Relaxed structures: Li2Cd2NP

In Li2Cd2NP, every P atom was replaced by As or Sb. Each began in the structure of Li2Cd2NP, and the atoms and the lattice relaxed within its symmetry.

Li2Cd2NAs (R3m), held on the lattice of Li2Cd2NP, relaxed in PBEsol (VASP):
{"group": "R3m", "cell": {"a": 4.06, "c": 19.413}, "sites": [["As", "3a", 0, 0, 0.4995], ["Cd", "3a", 0, 0, 0.3644], ["Cd", "3a", 0, 0, 0.8876], ["Li", "3a", 0, 0, 0.1098], ["Li", "3a", 0, 0, 0.6349], ["N", "3a", 0, 0, 0.0037]]}
